Orthorhombic MnCoNi4 from first principles

This crystal was derived from FeCoNi4 (Pmm2; itself made from Ni by substitution) by replacing Fe by Mn.

Our DFT code relaxed the cell in r2SCAN, with our DFT code's soft PAW datasets, plane waves to 500 eV, Gaussian smearing of 0.1 eV. That geometry also served for PBEsol+SOC (VASP). A copy was also relaxed with PBEsol (our DFT code).

Computing times, on virtual CPUs of a shared AMD EPYC server
Method | k-points | One run
r2SCAN (our DFT code) | 14×10×5 | 4 min on 1 CPU
PBEsol (our DFT code) | 14×10×5 | 1.7 min on 1 CPU
PBEsol+SOC (VASP) | 14×10×5 | not given
r2SCAN (our DFT code, second run) | 14×10×5 | 2.3 min on 1 CPU
PBEsol+DMFT (w2dynamics) | 18×14×6 | not given
One run is the wall time to compute the 6-atom cell from scratch, at fixed geometry with those k-points, plus any analysis of its bands, orbitals and charges, which differs between methods. DMFT's k-points and times are for primitive cells, which can have fewer atoms, and one run covers its bands and all the iterations of its loop.

r2SCAN tends to overstate a metal's moments. The formation energy's elemental references include antiferromagnetic fcc Mn. The density of states is a broadened average over interpolated bands, and can be 20% or more from the value at the Fermi level itself. The spins were started parallel, and another order may lie lower. The k-mesh alone can make changes of about 3% in the density of states, so its trend here is hardly resolved.

Property | r2SCAN | PBEsol | PBEsol+SOC
Formation energy (eV/atom) | −0.068 | 0.012 | n/a
Spin moment per atom (μB) | 1.39 | 1.00 | 1.22
Volume per atom (Å³) | 11.10 | 10.55 | n/a
Bulk modulus (GPa) | n/a | 179 | n/a
Density of states at E_F (states/eV per atom) | 0.81 | 1.49 | 1.37

It has no band gap in r2SCAN. The machine-learned potential PET-OMat-S disagrees on the bulk modulus, giving 96 GPa. VdW-DF2 in the program VASP disagrees on the volume per atom, giving 12.06 Å³. The hybrid HSE06 in our DFT code has no result, as it relaxes the crystal to another structure. Dynamical mean-field theory (PBEsol+DMFT in w2dynamics; U = 7.3 eV and J = 0.88 eV on Co d; U = 6 eV and J = 0.76 eV on Mn d; U = 8.5 eV and J = 0.93 eV on Ni d) describes the paramagnet at 600 K. Such results depend on U and J. The paramagnet is a metal whose carriers scatter off the localised d electrons of Mn, so no mass enhancement is given. It has unscreened d moments of up to 3.4 μB.

At 0 K, r2SCAN finds no imaginary vibration at the zone centre.

The crystal is orthorhombic (Pmm2). Its primitive cell in POSCAR format:
MnCoNi4
1.0
2.5358 0 0
0 3.4741 0
0 0 7.562
Mn Co Ni
1 1 4
Direct
0.5 0.5 0.5017
0.5 0.5 0.1617
0 0 0.0003
0 0 0.3238
0 0 0.6761
0.5 0.5 0.8364